Crystal record: YCdAsO (P4/nmm)

YCdAsO was built from LaZnAsO (P4/nmm) by replacing La by Y, then replacing Zn by Cd.

PBEsol: plane-wave DFT (VASP), gave the structure
HSE06: hybrid DFT (VASP), relaxed for itself
LDA+SOC: all-electron DFT (FLEUR), at the PBEsol geometry
MACE-MPA-0: machine-learned potential, relaxed for itself

Computing times, on virtual CPUs of a shared Intel Xeon server
Method | k-points | One run
PBEsol (VASP) | 7×7×3 | not given
LDA+SOC (FLEUR) | 7×7×3 | 19 min on 2 CPUs
r2SCAN (VASP) | 7×7×3 | not given
TASK (GPAW) | 7×7×3 | not given
DSH (VASP) | 4×4×2 | not given
HSE06 (VASP) | 4×4×2 | not given
MACE-MPA-0 | n/a | under 1 s on 1 CPU
One run is the wall time to compute the 8-atom cell from scratch, at fixed geometry with those k-points, plus any analysis of its bands, orbitals and charges, which differs between methods. One run of DSH (VASP) leaves out the run for its permittivity. Semilocal runs correct the energies, forces and stresses of HSE06 (VASP) for a coarse k-mesh, and a single run's time leaves them out.

The HSE06 k-mesh is coarse, which can put its gap about 0.05 eV off.

The crystal is tetragonal (P4/nmm). Its primitive cell in extended XYZ format, in Å:
8
Lattice="4.0492 0 0 0 4.0492 0 0 0 8.9761" pbc="T T T"
O 0 0 4.488
O 2.025 2.025 4.488
Cd 0 0 0
Cd 2.025 2.025 0
As 2.025 0 7.123
As 0 2.025 1.853
Y 2.025 0 3.471
Y 0 2.025 5.505

Y has 4 O at 2.27 Å.

Property | Method and value
Band gap (eV) | PBEsol gives 0.88, HSE06 gives 1.54, LDA+SOC gives 0.71
Formation energy (eV/atom) | PBEsol gives −1.777, HSE06 gives −1.877, MACE-MPA-0 gives −1.749
Volume per atom (Å³) | PBEsol gives 18.40, HSE06 gives 18.98, MACE-MPA-0 gives 19.14
Bulk modulus (GPa) | PBEsol gives 77, MACE-MPA-0 gives 71
Harmonic-mean electron mass (m_e) | PBEsol gives 0.143, HSE06 gives 0.176, LDA+SOC gives 0.134
Harmonic-mean hole mass (m_e) | HSE06 gives 0.39, LDA+SOC gives 0.23

In PBEsol the gap is direct; the valence edge is mainly As p. TASK in the program GPAW disagrees on the band gap, giving 2.01 eV.

At 0 K, PBEsol finds no imaginary vibration at the zone centre, though MACE-MPA-0 finds it unstable, with imaginary vibration in a supercell of 32 atoms (down to 32i cm⁻¹).